Relaxed structures: B2PAs

Biaxial strain was applied to B2PAs in the (100) plane. Positive strain is tensile. Indices refer to the conventional cell of the ordered crystal (P-4m2). On the cubic axes of the simpler crystal in which P and As aren't told apart, (100) is of the type {110}. The atoms and the rest of the lattice relaxed, so that the only stress is the imposed one.

B2PAs (P-4m2), relaxed in optB86b-vdW (VASP):
{"group": "P-4m2", "cell": {"a": 3.303, "c": 4.679}, "sites": [["As", "1a", 0, 0, 0], ["B", "2g", 0, 0.5, 0.2637], ["P", "1c", 0.5, 0.5, 0.5]]}

B2PAs (P-4m2), -1.5% biaxial strain in the (100) plane, relaxed in HSE06 (our DFT code):
{"group": "Pmm2", "cell": {"a": 3.235, "b": 3.298, "c": 4.58}, "sites": [["As", "1a", 0, 0, 0.0011], ["B", "1b", 0, 0.5, 0.2617], ["B", "1c", 0.5, 0, 0.7365], ["P", "1d", 0.5, 0.5, 0.5008]]}

B2PAs (P-4m2), -1.5% biaxial strain in the (100) plane, relaxed in PBEsol (our DFT code):
{"group": "Pmm2", "cell": {"a": 3.232, "b": 3.297, "c": 4.576}, "sites": [["As", "1a", 0, 0, 0.0012], ["B", "1b", 0, 0.5, 0.262], ["B", "1c", 0.5, 0, 0.736], ["P", "1d", 0.5, 0.5, 0.5009]]}

B2PAs (P-4m2), -1.5% biaxial strain in the (100) plane, relaxed in r2SCAN (our DFT code):
{"group": "Pmm2", "cell": {"a": 3.244, "b": 3.306, "c": 4.592}, "sites": [["As", "1a", 0, 0, 0.001], ["B", "1b", 0, 0.5, 0.2617], ["B", "1c", 0.5, 0, 0.7366], ["P", "1d", 0.5, 0.5, 0.5007]]}

B2PAs (P-4m2), -1.5% biaxial strain in the (100) plane, relaxed in optB86b-vdW (VASP):
{"group": "Pmm2", "cell": {"a": 3.254, "b": 3.318, "c": 4.609}, "sites": [["As", "1a", 0, 0, 0.0011], ["B", "1b", 0, 0.5, 0.263], ["B", "1c", 0.5, 0, 0.7351], ["P", "1d", 0.5, 0.5, 0.5008]]}

B2PAs (P-4m2), -0.75% biaxial strain in the (100) plane, relaxed in HSE06 (our DFT code):
{"group": "Pmm2", "cell": {"a": 3.259, "b": 3.291, "c": 4.615}, "sites": [["As", "1a", 0, 0, 0.0005], ["B", "1b", 0, 0.5, 0.2621], ["B", "1c", 0.5, 0, 0.7371], ["P", "1d", 0.5, 0.5, 0.5004]]}

B2PAs (P-4m2), -0.75% biaxial strain in the (100) plane, relaxed in PBEsol (our DFT code):
{"group": "Pmm2", "cell": {"a": 3.257, "b": 3.289, "c": 4.611}, "sites": [["As", "1a", 0, 0, 0.0006], ["B", "1b", 0, 0.5, 0.2624], ["B", "1c", 0.5, 0, 0.7366], ["P", "1d", 0.5, 0.5, 0.5004]]}

B2PAs (P-4m2), -0.75% biaxial strain in the (100) plane, relaxed in r2SCAN (our DFT code):
{"group": "Pmm2", "cell": {"a": 3.268, "b": 3.299, "c": 4.627}, "sites": [["As", "1a", 0, 0, 0.0005], ["B", "1b", 0, 0.5, 0.2621], ["B", "1c", 0.5, 0, 0.7371], ["P", "1d", 0.5, 0.5, 0.5003]]}

B2PAs (P-4m2), -0.75% biaxial strain in the (100) plane, relaxed in optB86b-vdW (VASP):
{"group": "Pmm2", "cell": {"a": 3.278, "b": 3.31, "c": 4.644}, "sites": [["As", "1a", 0, 0, 0.0005], ["B", "1b", 0, 0.5, 0.2634], ["B", "1c", 0.5, 0, 0.7357], ["P", "1d", 0.5, 0.5, 0.5004]]}

B2PAs (P-4m2), +0.75% biaxial strain in the (100) plane, relaxed in HSE06 (our DFT code):
{"group": "Pmm2", "cell": {"a": 3.278, "b": 3.309, "c": 4.685}, "sites": [["As", "1a", 0, 0, 0.0005], ["B", "1b", 0, 0.5, 0.2619], ["B", "1c", 0.5, 0, 0.7373], ["P", "1d", 0.5, 0.5, 0.5003]]}

B2PAs (P-4m2), +0.75% biaxial strain in the (100) plane, relaxed in PBEsol (our DFT code):
{"group": "Pmm2", "cell": {"a": 3.275, "b": 3.306, "c": 4.68}, "sites": [["As", "1a", 0, 0, 0.0005], ["B", "1b", 0, 0.5, 0.2623], ["B", "1c", 0.5, 0, 0.7368], ["P", "1d", 0.5, 0.5, 0.5003]]}

B2PAs (P-4m2), +0.75% biaxial strain in the (100) plane, relaxed in r2SCAN (our DFT code):
{"group": "Pmm2", "cell": {"a": 3.287, "b": 3.318, "c": 4.697}, "sites": [["As", "1a", 0, 0, 0.0004], ["B", "1b", 0, 0.5, 0.262], ["B", "1c", 0.5, 0, 0.7374], ["P", "1d", 0.5, 0.5, 0.5003]]}

B2PAs (P-4m2), +0.75% biaxial strain in the (100) plane, relaxed in optB86b-vdW (VASP):
{"group": "Pmm2", "cell": {"a": 3.297, "b": 3.328, "c": 4.714}, "sites": [["As", "1a", 0, 0, 0.0005], ["B", "1b", 0, 0.5, 0.2633], ["B", "1c", 0.5, 0, 0.736], ["P", "1d", 0.5, 0.5, 0.5003]]}

B2PAs (P-4m2), +1.5% biaxial strain in the (100) plane, relaxed in HSE06 (our DFT code):
{"group": "Pmm2", "cell": {"a": 3.273, "b": 3.333, "c": 4.72}, "sites": [["As", "1a", 0, 0, 0.0008], ["B", "1b", 0, 0.5, 0.2615], ["B", "1c", 0.5, 0, 0.7371], ["P", "1d", 0.5, 0.5, 0.5006]]}

B2PAs (P-4m2), +1.5% biaxial strain in the (100) plane, relaxed in PBEsol (our DFT code):
{"group": "Pmm2", "cell": {"a": 3.269, "b": 3.331, "c": 4.715}, "sites": [["As", "1a", 0, 0, 0.0009], ["B", "1b", 0, 0.5, 0.2619], ["B", "1c", 0.5, 0, 0.7366], ["P", "1d", 0.5, 0.5, 0.5006]]}

B2PAs (P-4m2), +1.5% biaxial strain in the (100) plane, relaxed in r2SCAN (our DFT code):
{"group": "Pmm2", "cell": {"a": 3.282, "b": 3.342, "c": 4.732}, "sites": [["As", "1a", 0, 0, 0.0008], ["B", "1b", 0, 0.5, 0.2616], ["B", "1c", 0.5, 0, 0.7372], ["P", "1d", 0.5, 0.5, 0.5005]]}

B2PAs (P-4m2), +1.5% biaxial strain in the (100) plane, relaxed in optB86b-vdW (VASP):
{"group": "Pmm2", "cell": {"a": 3.291, "b": 3.353, "c": 4.749}, "sites": [["As", "1a", 0, 0, 0.0009], ["B", "1b", 0, 0.5, 0.2628], ["B", "1c", 0.5, 0, 0.7357], ["P", "1d", 0.5, 0.5, 0.5005]]}

B2PAs (P-4m2), +1.5% biaxial strain in the (100) plane, other dimensions held, relaxed in HSE06 (our DFT code):
{"group": "Pmm2", "cell": {"a": 3.284, "b": 3.333, "c": 4.72}, "sites": [["As", "1a", 0, 0, 0.0007], ["B", "1b", 0, 0.5, 0.2617], ["B", "1c", 0.5, 0, 0.7372], ["P", "1d", 0.5, 0.5, 0.5004]]}

B2PAs (P-4m2), +1.5% biaxial strain in the (100) plane, other dimensions held, relaxed in PBEsol (our DFT code):
{"group": "Pmm2", "cell": {"a": 3.282, "b": 3.331, "c": 4.715}, "sites": [["As", "1a", 0, 0, 0.0007], ["B", "1b", 0, 0.5, 0.2621], ["B", "1c", 0.5, 0, 0.7367], ["P", "1d", 0.5, 0.5, 0.5005]]}

B2PAs (P-4m2), +1.5% biaxial strain in the (100) plane, other dimensions held, relaxed in r2SCAN (our DFT code):
{"group": "Pmm2", "cell": {"a": 3.293, "b": 3.342, "c": 4.732}, "sites": [["As", "1a", 0, 0, 0.0006], ["B", "1b", 0, 0.5, 0.2617], ["B", "1c", 0.5, 0, 0.7373], ["P", "1d", 0.5, 0.5, 0.5004]]}

B2PAs (P-4m2), +1.5% biaxial strain in the (100) plane, other dimensions held, relaxed in optB86b-vdW (VASP):
{"group": "Pmm2", "cell": {"a": 3.303, "b": 3.353, "c": 4.749}, "sites": [["As", "1a", 0, 0, 0.0007], ["B", "1b", 0, 0.5, 0.263], ["B", "1c", 0.5, 0, 0.7359], ["P", "1d", 0.5, 0.5, 0.5004]]}
